Crystal record: Ho2SmMn2Si7 (Amm2)

The starting structure is that of Ho3Co2Si7 (Amm2), with the Ho on one of its sites replaced by Sm, and Co replaced by Mn.

VASP relaxed the atoms and the lattice in PBE, with PBE PAW potentials (Si, Mn_pv, Sm_3, Ho_3), a 520 eV cutoff, Gaussian smearing of 0.1 eV and 6×7×6 k-points along the computed cell's own vectors. The spins are collinear and spin–orbit coupling is left out, so no moment has an orbital part. An atom's moment is the part within a sphere round it, so the atoms' moments needn't add up to the cell's. In a test, a search of spin orders like the one below ended with antiparallel spins for three in four known antiferromagnets, and with parallel ones for seven in eight ferromagnets.

Computing times, on virtual CPUs of a shared Intel Xeon server
Method | k-points | Work | Runs | Total CPU time
PBE (VASP) | 6×7×6 | 1 cell of 12 atoms, relaxed | 8 | 6.1 h
A total includes any relaxation, mostly from another method's geometry, and further runs for band edges, spin states, other properties or references, whose cells and meshes can differ.

A machine-learned potential finds that the relaxed structure, once disturbed, distorts and gains about 9 meV per atom or more. The 4f electrons of Sm are frozen in the core, as in Sm³⁺, so no computed moment includes theirs. By Hund's rules the free ion has 0.71 μB, from spin and orbit together, and a crystal's field can lower that. The 4f electrons of Ho are frozen in the core, as in Ho³⁺, so no computed moment includes theirs. By Hund's rules the free ion has 10 μB, from spin and orbit together, and a crystal's field can lower that. The PBE formation energy is against the pure elements, each relaxed by the same method, and has no fitted corrections. In a test on known compounds, such values lay typically 0.05 eV per atom from measured enthalpies, and over 0.18 in one case of ten. It doesn't show whether the crystal is stable against other compounds.

The crystal is orthorhombic (Amm2). Its 12-atom cell in fractional coordinates:
a, b, c = 4.069, 4.137, 12.492 Å; α, β, γ = 90°, 99.37°, 90°
Si 0.371 0 0.7419
Si 0.5643 0 0.1286
Si 0.8712 0.5 0.7425
Si 0.0034 0 0.0068
Si 0.194 0 0.388
Si 0.2838 0.5 0.5675
Si 0.6934 0.5 0.3869
Mn 0.6574 0 0.3148
Mn 0.9085 0 0.817
Sm 0.468 0.5 0.9359
Ho 0.0992 0.5 0.1983
Ho 0.7826 0 0.5651

Spin moments in μB, without the 4f electrons of Sm and Ho, in the same order of atoms:
PBE: 0.00 0.00 0.00 0.00 0.00 0.00 0.00 0.00 0.00 0.00 0.00 0.00

Property | Method and value
Net spin moment of the 12-atom cell, without the 4f electrons of Sm and Ho | PBE gives 0.01 μB
Formation energy | PBE gives −0.528 eV/atom
Volume | PBE gives 17.29 Å³ per atom

In PBE the state given has no atom with a moment of 0.1 μB or more, and no gap or one of under 0.1 eV. Its spins started with sizes of 4 μB on Mn. The crystal was first relaxed from a start with parallel spins, and two other patterns of signs were then tried at that geometry. The first state is the one given. The nearest other had no atom with a moment of 0.1 μB or more, with a net moment of 0.00 μB for this cell, and lay within 1 meV per atom of Mn of it, above or below. So small a difference leaves the true order open. The relaxation kept the symmetry of the atoms and their starting spins. Any distortions of under 0.02 Å were then averaged out.